Crystal record: Fe2Ni3Pd (P4/mmm)

This crystal was derived from Fe2Ni3Cu (P4/mmm) by replacing Cu by Pd.

Structure relaxed by PBEsol in our DFT code. Relaxed separately: the hybrid HSE06 (our DFT code) and the machine-learned potential SevenNet-l3i5.

Computing times, on virtual CPUs of a shared AMD EPYC server
Method | k-points | One run
PBEsol (our DFT code) | 16×16×4 | 75 s on 1 CPU
MS-PBEl (VASP) | 16×16×4 | not given
r2SCAN (our DFT code) | 16×16×4 | 53 s on 1 CPU
HSE06 (our DFT code) | 13×13×3 | 39 s on 12 CPUs
SevenNet-l3i5 | n/a | under 1 s on 1 CPU
PBEsol+DMFT (w2dynamics) | 20×20×6 | not given
One run is the wall time to compute the 6-atom cell from scratch, at fixed geometry with those k-points, plus any analysis of its bands, orbitals and charges, which differs between methods. DMFT's k-points and times are for primitive cells, which can have fewer atoms, and one run covers its bands and all the iterations of its loop.

HSE06 tends to make a metal's bands too wide and its moments too large, so a GGA is often nearer to measurement. The density of states is a broadened average over interpolated bands, and can be 20% or more from the value at the Fermi level itself. Bulk Fe2Ni3Pd was computed with parallel spins. At its relaxed geometry under PBEsol, the lower of two antiparallel starts ends within 15 meV per magnetic atom, so the true order is left open. A review of the runs doubts the spin moment per atom, volume per atom and density of states from HSE06 (our DFT code) and HSEsol (our DFT code), as this method may have relaxed the cell to another structure than the given one.

Property | Method and value
Formation energy (eV/atom) | PBEsol gives −0.013, SevenNet-l3i5 gives −0.086
Spin moment per atom (μB) | PBEsol gives 1.23, HSE06 gives 1.60
Volume per atom (Å³) | PBEsol gives 11.45, SevenNet-l3i5 gives 11.95
Bulk modulus (GPa) | PBEsol gives 213, SevenNet-l3i5 gives 200
Density of states at E_F (states/eV per atom) | PBEsol gives 0.91, HSE06 gives 0.36
Shear modulus (GPa) | PBEsol gives 91, SevenNet-l3i5 gives 68

It has no band gap in PBEsol, and the states at the Fermi level are mainly Ni d and Fe d. It has none in HSE06 either. The force field EAM disagrees on the shear modulus, giving 32 GPa. The hybrid HSEsol in our DFT code has no result, as it relaxes the crystal to another structure. Dynamical mean-field theory (PBEsol+DMFT in w2dynamics; U = 6.6 eV and J = 0.82 eV on Fe d; U = 8.5 eV and J = 0.93 eV on Ni d; U = 5.1 eV and J = 0.7 eV on Pd d) describes the paramagnet at 600 K. Such results depend on U and J. The paramagnet is a bad metal, in which d electrons of Fe scatter too strongly to form quasiparticles, so it has no mass enhancement. It has unscreened d moments of up to 2.3 μB.

At 0 K, PBEsol finds no imaginary vibration at the zone centre.

data_Fe2Ni3Pd
_symmetry_space_group_name_H-M 'P4/mmm'
_symmetry_Int_Tables_number 123
_cell_length_a 2.545
_cell_length_b 2.545
_cell_length_c 10.602
_cell_angle_alpha 90
_cell_angle_beta 90
_cell_angle_gamma 90
loop_
_atom_site_label
_atom_site_fract_x
_atom_site_fract_y
_atom_site_fract_z
Fe1 0 0 0.1612
Ni1 0.5 0.5 0
Ni2 0.5 0.5 0.3197
Pd1 0 0 0.5